Relaxed structures: Fe2Co2Al3Si

The Co and Fe atoms of Fe2Co2Al3Si were arranged in different patterns on the sites that they share. All patterns used one cell of 16 atoms with 8 of these sites, and the atoms and the lattice relaxed.

Fe2Co2Al3Si (P4/mmm), P4/mmm order with 8% unlike pairs, spin-polarized, relaxed in PBEsol (VASP):
{"group": "P4/mmm", "cell": {"a": 2.809, "c": 22.457}, "sites": [["Al", "2h", 0.5, 0.5, 0.1237], ["Al", "2h", 0.5, 0.5, 0.25], ["Al", "2h", 0.5, 0.5, 0.3761], ["Co", "2g", 0, 0, 0.057], ["Co", "2g", 0, 0, 0.1848], ["Fe", "2g", 0, 0, 0.3128], ["Fe", "2g", 0, 0, 0.4422], ["Si", "1c", 0.5, 0.5, 0], ["Si", "1d", 0.5, 0.5, 0.5]]}

Fe2Co2Al3Si (P4/mmm), P4/mmm order with 25% unlike pairs, spin-polarized, relaxed in PBEsol (VASP):
{"group": "P4/mmm", "cell": {"a": 2.802, "c": 22.504}, "sites": [["Al", "1c", 0.5, 0.5, 0], ["Al", "1d", 0.5, 0.5, 0.5], ["Al", "2h", 0.5, 0.5, 0.1264], ["Al", "2h", 0.5, 0.5, 0.3742], ["Co", "2g", 0, 0, 0.0629], ["Co", "2g", 0, 0, 0.3072], ["Fe", "2g", 0, 0, 0.1919], ["Fe", "2g", 0, 0, 0.4361], ["Si", "2h", 0.5, 0.5, 0.2475]]}

Fe2Co2Al3Si (P4mm), spin-polarized, relaxed in PBEsol (VASP):
{"group": "P4mm", "cell": {"a": 2.802, "c": 22.505}, "sites": [["Al", "1b", 0.5, 0.5, 0.1263], ["Al", "1b", 0.5, 0.5, 0.3733], ["Al", "1b", 0.5, 0.5, 0.5003], ["Al", "1b", 0.5, 0.5, 0.6245], ["Al", "1b", 0.5, 0.5, 0.8737], ["Al", "1b", 0.5, 0.5, 0.9999], ["Co", "1a", 0, 0, 0.0649], ["Co", "1a", 0, 0, 0.1917], ["Co", "1a", 0, 0, 0.4359], ["Co", "1a", 0, 0, 0.6916], ["Fe", "1a", 0, 0, 0.307], ["Fe", "1a", 0, 0, 0.5632], ["Fe", "1a", 0, 0, 0.8068], ["Fe", "1a", 0, 0, 0.9371], ["Si", "1b", 0.5, 0.5, 0.2521], ["Si", "1b", 0.5, 0.5, 0.7518]]}

Fe2Co2Al3Si (P4/mmm), P4/mmm order with 17% unlike pairs, spin-polarized, relaxed in PBEsol (VASP):
{"group": "P4/mmm", "cell": {"a": 2.814, "c": 11.238}, "sites": [["Al", "1c", 0.5, 0.5, 0], ["Al", "2h", 0.5, 0.5, 0.2504], ["Co", "2g", 0, 0, 0.3862], ["Fe", "2g", 0, 0, 0.1278], ["Si", "1d", 0.5, 0.5, 0.5]]}
